Relaxed structures: Pd2Te3

Films of Pd2Te3 were cut with (10-10) or (11-20) faces. Each has the bulk's composition, and bare surfaces. The in-plane lattice was held at the bulk's, and all atoms relaxed.

The (10-10) surface of Pd2Te3 (R-3), 8.1 Å film, relaxed in r2SCAN:
40
Lattice="7.0969 0 0 0 16.8738 0 0 0 19.2094" pbc="T T F"
Te 1.726 7.044 6.35
Te 5.663 3.845 6.543
Te 6.221 9.644 6.493
Pd 3.948 8.35 6.714
Te 1.062 13.085 6.658
Te 5.392 15.844 6.835
Te 1.169 1.281 6.909
Pd 3.36 2.688 7.079
Pd 3.684 5.49 7.122
Pd 3.321 14.324 7.156
Pd 0.376 8.267 8.392
Te 2.584 9.838 8.363
Te 4.777 12.536 8.375
Pd 0.144 11.295 8.457
Pd 6.791 14.344 8.584
Te 1.89 15.872 8.624
Te 4.713 1.157 8.66
Pd 6.896 2.712 8.747
Te 5.138 6.997 8.715
Te 2.021 4.273 8.81
Te 1.527 6.976 10.399
Te 5.508 4.252 10.494
Pd 3.75 8.537 10.462
Te 5.933 10.092 10.549
Te 1.659 12.251 10.585
Pd 3.855 13.779 10.626
Te 0.965 1.411 10.847
Pd 3.173 2.982 10.817
Te 5.868 15.587 10.834
Pd 3.405 16.828 10.752
Pd 6.961 5.759 12.088
Pd 0.188 8.561 12.131
Pd 0.228 13.799 12.053
Te 2.38 9.968 12.3
Te 5.253 12.279 12.375
Pd 6.697 2.899 12.496
Te 2.486 15.038 12.551
Te 4.424 1.605 12.716
Te 4.982 7.404 12.666
Te 1.822 4.205 12.86

The (10-10) surface of Pd2Te3 (R-3), 8.1 Å film, relaxed in PBEsol:
40
Lattice="7.0521 0 0 0 16.2851 0 0 0 19.2094" pbc="T T F"
Te 1.621 6.838 6.432
Te 6.205 9.215 6.382
Te 0.909 12.879 6.487
Te 5.642 3.621 6.607
Pd 3.899 8.062 6.7
Te 1.083 1.196 6.949
Pd 3.321 13.815 6.924
Te 5.585 15.12 6.883
Pd 3.296 2.536 7.074
Pd 3.631 5.289 7.105
Pd 0.113 10.95 8.22
Te 2.596 9.603 8.347
Te 4.66 12.053 8.294
Pd 0.332 8.056 8.472
Te 5.094 6.722 8.705
Te 4.595 1.128 8.81
Pd 6.828 2.58 8.817
Te 1.991 4.093 8.795
Pd 6.847 13.753 8.798
Te 2.117 15.098 8.814
Te 1.535 6.764 10.414
Pd 3.75 8.277 10.392
Te 5.983 9.728 10.399
Te 1.409 12.043 10.396
Pd 3.731 13.388 10.412
Te 5.484 4.135 10.504
Pd 3.195 2.8 10.737
Te 0.93 1.254 10.862
Te 5.918 15.089 10.915
Pd 3.413 16.192 10.99
Pd 6.947 5.568 12.105
Pd 0.23 8.321 12.136
Te 2.443 9.661 12.261
Te 4.994 12.021 12.327
Pd 0.205 13.327 12.286
Pd 6.679 2.794 12.509
Te 4.936 7.236 12.603
Te 2.617 14.263 12.723
Te 4.373 1.642 12.828
Te 1.905 4.018 12.778

The (11-20) surface of Pd2Te3 (R-3), 10.6 Å film, relaxed in r2SCAN:
30
Lattice="6.9581 0.098 0 -0.4189 9.9306 0 0 0 22.4763" pbc="T T F"
Te 3.076 2.474 6.545
Te 0.828 5.514 6.554
Te 5.537 9.265 6.778
Pd 0.741 3.096 7.592
Pd 3.525 0.112 7.77
Pd 5.651 6.753 7.812
Pd 3.133 4.835 7.877
Te 0.941 0.616 8.448
Te 3.158 7.445 8.508
Te 5.6 4.249 8.779
Te 4.529 0.888 10.198
Te -0.282 7.437 10.186
Te 2.252 4.215 10.382
Pd 4.16 8.234 10.937
Pd 0 0 11.238
Pd -0.209 4.965 11.238
Pd 2.379 1.795 11.539
Te 4.288 5.814 12.094
Te 6.821 2.591 12.29
Te 2.01 9.14 12.278
Te 0.939 5.78 13.698
Te 3.381 2.583 13.968
Te 5.598 9.412 14.029
Pd 3.406 5.194 14.6
Pd 0.888 3.275 14.664
Pd 3.014 9.917 14.706
Pd 5.798 6.932 14.884
Te 1.002 0.763 15.698
Te 5.711 4.515 15.922
Te 3.463 7.554 15.932

The (11-20) surface of Pd2Te3 (R-3), 10.6 Å film, relaxed in PBEsol:
30
Lattice="6.7856 0.0009 0 -0.5448 9.7714 0 0 0 22.4763" pbc="T T F"
Te 2.968 2.408 6.575
Te 0.673 5.431 6.619
Te 5.224 9.006 6.854
Pd 0.684 3.05 7.69
Pd 3.419 0.072 7.807
Pd 2.989 4.76 7.878
Pd 5.335 6.535 7.865
Te 0.915 0.619 8.588
Te 2.87 7.307 8.628
Te 5.363 4.034 8.857
Te -0.311 7.308 10.146
Te 4.41 0.872 10.174
Te 2.118 4.098 10.356
Pd 3.979 8.065 10.974
Pd 0 0 11.238
Pd -0.272 4.886 11.238
Pd 2.262 1.707 11.502
Te 4.122 5.674 12.12
Te 6.551 2.464 12.331
Te 1.831 8.9 12.302
Te 0.877 5.739 13.619
Te 3.371 2.465 13.849
Te 5.326 9.154 13.888
Pd 0.906 3.237 14.612
Pd 3.252 5.012 14.598
Pd 2.822 9.701 14.669
Pd 5.557 6.723 14.786
Te 1.016 0.766 15.622
Te 5.568 4.341 15.858
Te 3.272 7.364 15.901
